Relaxed structures: Ga4AlAs5

One point defect at a time was put into Ga4AlAs5: Ga vacancy (site 1 of 4); Ga-on-As antisite (site 1 of 5); As vacancy (site 4 of 5). The perfect cell has 30 atoms. Its lattice was held, and the atoms relaxed.

A neutral Ga vacancy (site 1 of 4) in Ga4AlAs5 (R3m), 30-atom cell, spin-polarized, relaxed in PBE (VASP):
29
Lattice="-6.0948 -3.5188 0 -6.0948 3.5188 0 2.0316 -1.1729 -16.5778" pbc="T T T"
Ga -6.095 -1.172 -16.536
Ga -2.033 -1.173 -16.536
As -4.066 -2.551 -15.845
As -5.919 1.277 -15.845
As -2.211 1.276 -15.846
Ga -4.064 -2.358 -13.36
Ga -6.085 1.179 -13.36
Ga -2.042 1.179 -13.361
As -8.128 -0.001 -12.473
As -4.063 0.001 -12.473
As 0 0 -12.469
Ga -8.119 0.003 -9.974
Ga -4.062 -0.008 -9.974
Ga -0.005 0.003 -9.967
As -6.094 -1.17 -9.105
As -2.034 -1.175 -9.105
As -4.059 2.343 -9.119
Al -6.094 -1.171 -6.601
Al -2.032 -1.175 -6.601
Al -4.061 2.344 -6.608
As -4.071 -2.352 -5.778
As -6.093 1.183 -5.778
As -2.023 1.168 -5.777
Ga -4.117 -2.377 -3.247
Ga -1.98 1.143 -3.245
Ga -6.094 1.235 -3.247
As -8.126 0.001 -2.463
As -4.064 -0.001 -2.463
As 0 0 -2.233

A neutral Ga-on-As antisite (site 1 of 5) in Ga4AlAs5 (R3m), 30-atom cell, relaxed in PBE (VASP):
30
Lattice="-6.0948 -3.5188 0 -6.0948 3.5188 0 2.0316 -1.1729 -16.5778" pbc="T T T"
Ga -6.093 -1.174 -16.556
Ga -4.062 2.345 -16.556
Ga -2.032 -1.172 -16.541
As -8.124 -2.342 -15.712
As -4.065 -2.349 -15.712
As -6.091 1.171 -15.714
Ga -4.076 -2.356 -13.238
Ga -8.125 -2.329 -13.238
Ga -6.082 1.166 -13.239
As -8.126 0.011 -12.419
As -4.052 -0.006 -12.427
As -0.009 -0.006 -12.419
Ga -4.061 -0.001 -9.955
Ga -8.127 0.004 -9.946
Ga -0.004 -0.002 -9.946
As -6.092 -1.172 -9.131
As -2.034 -1.171 -9.119
As -4.063 2.343 -9.131
Al -6.086 -1.169 -6.658
Al -4.063 2.337 -6.658
Al -2.042 -1.167 -6.648
As -6.102 1.177 -5.85
As -4.065 -2.358 -5.849
As -8.117 -2.339 -5.849
Ga -4.066 -2.314 -3.365
Ga -6.07 1.159 -3.367
Ga -2.06 1.16 -3.365
As -8.126 0.002 -2.487
As -0.001 -0.001 -2.487
Ga -4.061 -0.001 -2.382

A neutral As vacancy (site 4 of 5) in Ga4AlAs5 (R3m), 30-atom cell, relaxed in PBE (VASP):
29
Lattice="-6.0948 -3.5188 0 -6.0948 3.5188 0 2.0316 -1.1729 -16.5778" pbc="T T T"
Ga -4.056 -4.647 -16.502
Ga -6.135 -1.209 -16.502
As -6.132 1.19 -15.792
As -4.088 -2.289 -15.607
As -2.097 1.158 -15.607
Ga -6.415 1.353 -13.361
Ga -4.032 -1.943 -13.025
Ga -2.369 0.937 -13.025
As -6.086 -3.414 -12.443
As -8.217 -0.068 -12.443
Ga -3.93 -0.082 -10.169
Ga 0.076 -0.06 -9.983
Ga -8.041 -0.043 -9.983
As -5.986 -1.207 -9.2
As -1.956 -1.222 -9.153
As -3.984 2.261 -9.2
Al -6.033 -1.183 -6.685
Al -2.014 -1.188 -6.655
Al -4.027 2.29 -6.685
As -8.077 -2.359 -5.845
As -4.032 -2.39 -5.845
As -6.073 1.155 -5.834
Ga -4.059 -2.37 -3.326
Ga -8.108 -2.345 -3.326
Ga -6.1 1.171 -3.309
As -4.059 -0.007 -2.507
As -6.09 -3.515 -2.449
As -8.132 -0.013 -2.449
Ga -4.15 0.045 -0.007
